Relaxed structures: In4GaSb2As3

Biaxial strain was applied to In4GaSb2As3 in the (100) plane. Positive strain is tensile. Indices refer to the conventional cell of the ordered crystal (Cm). The atoms and the rest of the lattice relaxed, so that the only stress is the imposed one.

In4GaSb2As3 (Cm), relaxed in GAM (VASP):
{"group": "Cm", "cell": {"a": 23.424, "b": 4.518, "c": 6.386, "beta": 105.71}, "sites": [["As", "2a", 0.3001, 0.5, 0.8076], ["As", "2a", 0.3997, 0, 0.4083], ["As", "2a", 0.4947, 0.5, 0], ["Ga", "2a", 0.2066, 0.5, 0.937], ["In", "2a", 0.0965, 0, 0.3277], ["In", "2a", 0.3023, 0, 0.5638], ["In", "2a", 0.398, 0.5, 0.1619], ["In", "2a", 0.4965, 0, 0.7593], ["Sb", "2a", 0.1031, 0.5, 0.6085], ["Sb", "2a", 0.2026, 0, 0.1759]]}

In4GaSb2As3 (Cm), -1% biaxial strain in the (100) plane, relaxed in r2SCAN (VASP):
{"group": "Cm", "cell": {"a": 22.885, "b": 4.343, "c": 6.145, "beta": 105.43}, "sites": [["As", "2a", 0.3001, 0.5, 0.8089], ["As", "2a", 0.3998, 0, 0.4099], ["As", "2a", 0.4939, 0.5, 0.0004], ["Ga", "2a", 0.207, 0.5, 0.936], ["In", "2a", 0.096, 0, 0.323], ["In", "2a", 0.3023, 0, 0.5637], ["In", "2a", 0.3974, 0.5, 0.1616], ["In", "2a", 0.4969, 0, 0.7583], ["Sb", "2a", 0.1037, 0.5, 0.6114], ["Sb", "2a", 0.2028, 0, 0.1769]]}

In4GaSb2As3 (Cm), -1% biaxial strain in the (100) plane, relaxed in PBEsol (GPAW):
{"group": "Cm", "cell": {"a": 22.767, "b": 4.32, "c": 6.105, "beta": 105.43}, "sites": [["As", "2a", 0.3005, 0.5, 0.8083], ["As", "2a", 0.3999, 0, 0.4094], ["As", "2a", 0.494, 0.5, 0.0001], ["Ga", "2a", 0.2067, 0.5, 0.9366], ["In", "2a", 0.096, 0, 0.3235], ["In", "2a", 0.3024, 0, 0.5633], ["In", "2a", 0.3975, 0.5, 0.1612], ["In", "2a", 0.497, 0, 0.7579], ["Sb", "2a", 0.1035, 0.5, 0.611], ["Sb", "2a", 0.2026, 0, 0.1786]]}

In4GaSb2As3 (Cm), -1% biaxial strain in the (100) plane, relaxed in GAM (VASP):
{"group": "Cm", "cell": {"a": 23.522, "b": 4.473, "c": 6.322, "beta": 105.48}, "sites": [["As", "2a", 0.0053, 0, 0.9992], ["As", "2a", 0.1003, 0.5, 0.591], ["As", "2a", 0.1999, 0, 0.1917], ["Ga", "2a", 0.2933, 0, 0.0636], ["In", "2a", 0.0035, 0.5, 0.2418], ["In", "2a", 0.1021, 0, 0.839], ["In", "2a", 0.1977, 0.5, 0.4371], ["In", "2a", 0.4037, 0.5, 0.6737], ["Sb", "2a", 0.2974, 0.5, 0.8229], ["Sb", "2a", 0.3968, 0, 0.39]]}

In4GaSb2As3 (Cm), -0.5% biaxial strain in the (100) plane, relaxed in r2SCAN (VASP):
{"group": "Cm", "cell": {"a": 22.821, "b": 4.365, "c": 6.176, "beta": 105.56}, "sites": [["As", "2a", 0.3002, 0.5, 0.8084], ["As", "2a", 0.3998, 0, 0.4093], ["As", "2a", 0.4939, 0.5, 0.9998], ["Ga", "2a", 0.207, 0.5, 0.9363], ["In", "2a", 0.0961, 0, 0.3239], ["In", "2a", 0.3023, 0, 0.5644], ["In", "2a", 0.3974, 0.5, 0.1623], ["In", "2a", 0.4969, 0, 0.7591], ["Sb", "2a", 0.1036, 0.5, 0.6104], ["Sb", "2a", 0.2028, 0, 0.1761]]}

In4GaSb2As3 (Cm), -0.5% biaxial strain in the (100) plane, relaxed in PBEsol (GPAW):
{"group": "Cm", "cell": {"a": 22.699, "b": 4.342, "c": 6.136, "beta": 105.57}, "sites": [["As", "2a", 0.3005, 0.5, 0.8077], ["As", "2a", 0.3999, 0, 0.4088], ["As", "2a", 0.494, 0.5, 0.9995], ["Ga", "2a", 0.2066, 0.5, 0.937], ["In", "2a", 0.0961, 0, 0.3245], ["In", "2a", 0.3024, 0, 0.564], ["In", "2a", 0.3975, 0.5, 0.162], ["In", "2a", 0.497, 0, 0.7588], ["Sb", "2a", 0.1034, 0.5, 0.61], ["Sb", "2a", 0.2027, 0, 0.1778]]}

In4GaSb2As3 (Cm), -0.5% biaxial strain in the (100) plane, relaxed in GAM (VASP):
{"group": "Cm", "cell": {"a": 23.472, "b": 4.495, "c": 6.354, "beta": 105.59}, "sites": [["As", "2a", 0.3001, 0.5, 0.8079], ["As", "2a", 0.3997, 0, 0.4086], ["As", "2a", 0.4947, 0.5, 0.0004], ["Ga", "2a", 0.2067, 0.5, 0.9367], ["In", "2a", 0.0964, 0, 0.327], ["In", "2a", 0.3023, 0, 0.5634], ["In", "2a", 0.3979, 0.5, 0.1615], ["In", "2a", 0.4965, 0, 0.7588], ["Sb", "2a", 0.1032, 0.5, 0.6093], ["Sb", "2a", 0.2026, 0, 0.1765]]}

In4GaSb2As3 (Cm), +0.5% biaxial strain in the (100) plane, relaxed in r2SCAN (VASP):
{"group": "Cm", "cell": {"a": 22.701, "b": 4.409, "c": 6.238, "beta": 105.82}, "sites": [["As", "2a", 0.3002, 0.5, 0.8075], ["As", "2a", 0.3998, 0, 0.4082], ["As", "2a", 0.4939, 0.5, 0.9986], ["Ga", "2a", 0.2069, 0.5, 0.937], ["In", "2a", 0.0962, 0, 0.3256], ["In", "2a", 0.3022, 0, 0.5656], ["In", "2a", 0.3975, 0.5, 0.1637], ["In", "2a", 0.4968, 0, 0.7605], ["Sb", "2a", 0.1035, 0.5, 0.6086], ["Sb", "2a", 0.2029, 0, 0.1747]]}

In4GaSb2As3 (Cm), +0.5% biaxial strain in the (100) plane, relaxed in PBEsol (GPAW):
{"group": "Cm", "cell": {"a": 22.571, "b": 4.385, "c": 6.197, "beta": 105.83}, "sites": [["As", "2a", 0.3006, 0.5, 0.8067], ["As", "2a", 0.3998, 0, 0.4076], ["As", "2a", 0.494, 0.5, 0.9983], ["Ga", "2a", 0.2066, 0.5, 0.9378], ["In", "2a", 0.0962, 0, 0.3262], ["In", "2a", 0.3023, 0, 0.5653], ["In", "2a", 0.3976, 0.5, 0.1636], ["In", "2a", 0.4969, 0, 0.7603], ["Sb", "2a", 0.1032, 0.5, 0.608], ["Sb", "2a", 0.2028, 0, 0.1761]]}

In4GaSb2As3 (Cm), +0.5% biaxial strain in the (100) plane, relaxed in GAM (VASP):
{"group": "Cm", "cell": {"a": 23.38, "b": 4.54, "c": 6.418, "beta": 105.83}, "sites": [["As", "2a", 0.3001, 0.5, 0.8074], ["As", "2a", 0.3997, 0, 0.408], ["As", "2a", 0.4947, 0.5, 0.9997], ["Ga", "2a", 0.2066, 0.5, 0.9371], ["In", "2a", 0.0965, 0, 0.3284], ["In", "2a", 0.3022, 0, 0.5641], ["In", "2a", 0.398, 0.5, 0.1624], ["In", "2a", 0.4964, 0, 0.7598], ["Sb", "2a", 0.1031, 0.5, 0.6078], ["Sb", "2a", 0.2026, 0, 0.1753]]}

In4GaSb2As3 (Cm), +1% biaxial strain in the (100) plane, relaxed in r2SCAN (VASP):
{"group": "Cm", "cell": {"a": 22.645, "b": 4.431, "c": 6.269, "beta": 105.94}, "sites": [["As", "2a", 0.3003, 0.5, 0.8071], ["As", "2a", 0.3998, 0, 0.4077], ["As", "2a", 0.494, 0.5, 0.9982], ["Ga", "2a", 0.2069, 0.5, 0.9373], ["In", "2a", 0.0963, 0, 0.3264], ["In", "2a", 0.3022, 0, 0.5661], ["In", "2a", 0.3976, 0.5, 0.1643], ["In", "2a", 0.4967, 0, 0.7612], ["Sb", "2a", 0.1034, 0.5, 0.6077], ["Sb", "2a", 0.2029, 0, 0.174]]}

In4GaSb2As3 (Cm), +1% biaxial strain in the (100) plane, relaxed in PBEsol (GPAW):
{"group": "Cm", "cell": {"a": 22.512, "b": 4.407, "c": 6.228, "beta": 105.96}, "sites": [["As", "2a", 0.3006, 0.5, 0.8062], ["As", "2a", 0.3998, 0, 0.4071], ["As", "2a", 0.494, 0.5, 0.9978], ["Ga", "2a", 0.2066, 0.5, 0.9381], ["In", "2a", 0.0963, 0, 0.3271], ["In", "2a", 0.3023, 0, 0.5659], ["In", "2a", 0.3977, 0.5, 0.1643], ["In", "2a", 0.4968, 0, 0.761], ["Sb", "2a", 0.1031, 0.5, 0.6071], ["Sb", "2a", 0.2028, 0, 0.1754]]}

In4GaSb2As3 (Cm), +1% biaxial strain in the (100) plane, relaxed in GAM (VASP):
{"group": "Cm", "cell": {"a": 23.338, "b": 4.563, "c": 6.45, "beta": 105.94}, "sites": [["As", "2a", 0.0053, 0, 0.0006], ["As", "2a", 0.1003, 0.5, 0.5922], ["As", "2a", 0.1999, 0, 0.1929], ["Ga", "2a", 0.2935, 0, 0.0627], ["In", "2a", 0.0036, 0.5, 0.2397], ["In", "2a", 0.102, 0, 0.8372], ["In", "2a", 0.1978, 0.5, 0.4356], ["In", "2a", 0.4034, 0.5, 0.671], ["Sb", "2a", 0.2974, 0.5, 0.8252], ["Sb", "2a", 0.397, 0, 0.3929]]}

In4GaSb2As3 (Cm), +1% biaxial strain in the (100) plane, other dimensions held, relaxed in r2SCAN (VASP):
{"group": "Cm", "cell": {"a": 22.776, "b": 4.431, "c": 6.269, "beta": 105.84}, "sites": [["As", "2a", 0.3002, 0.5, 0.8075], ["As", "2a", 0.3998, 0, 0.4081], ["As", "2a", 0.494, 0.5, 0.9987], ["Ga", "2a", 0.2069, 0.5, 0.9371], ["In", "2a", 0.0963, 0, 0.3261], ["In", "2a", 0.3022, 0, 0.5656], ["In", "2a", 0.3976, 0.5, 0.1636], ["In", "2a", 0.4967, 0, 0.7605], ["Sb", "2a", 0.1034, 0.5, 0.6083], ["Sb", "2a", 0.2029, 0, 0.1746]]}

In4GaSb2As3 (Cm), +1% biaxial strain in the (100) plane, other dimensions held, relaxed in PBEsol (GPAW):
{"group": "Cm", "cell": {"a": 22.649, "b": 4.407, "c": 6.228, "beta": 105.85}, "sites": [["As", "2a", 0.3006, 0.5, 0.8067], ["As", "2a", 0.3998, 0, 0.4075], ["As", "2a", 0.4942, 0.5, 0.9984], ["Ga", "2a", 0.2065, 0.5, 0.9378], ["In", "2a", 0.0963, 0, 0.3267], ["In", "2a", 0.3023, 0, 0.5653], ["In", "2a", 0.3977, 0.5, 0.1635], ["In", "2a", 0.4968, 0, 0.7604], ["Sb", "2a", 0.1031, 0.5, 0.6078], ["Sb", "2a", 0.2028, 0, 0.176]]}

In4GaSb2As3 (Cm), +1% biaxial strain in the (100) plane, other dimensions held, relaxed in GAM (VASP):
{"group": "Cm", "cell": {"a": 23.442, "b": 4.563, "c": 6.45, "beta": 105.86}, "sites": [["As", "2a", 0.0052, 0, 0.0003], ["As", "2a", 0.1003, 0.5, 0.592], ["As", "2a", 0.2, 0, 0.1926], ["Ga", "2a", 0.2935, 0, 0.0629], ["In", "2a", 0.0036, 0.5, 0.2401], ["In", "2a", 0.102, 0, 0.8375], ["In", "2a", 0.1978, 0.5, 0.4358], ["In", "2a", 0.4034, 0.5, 0.6714], ["Sb", "2a", 0.2974, 0.5, 0.8249], ["Sb", "2a", 0.3969, 0, 0.3926]]}
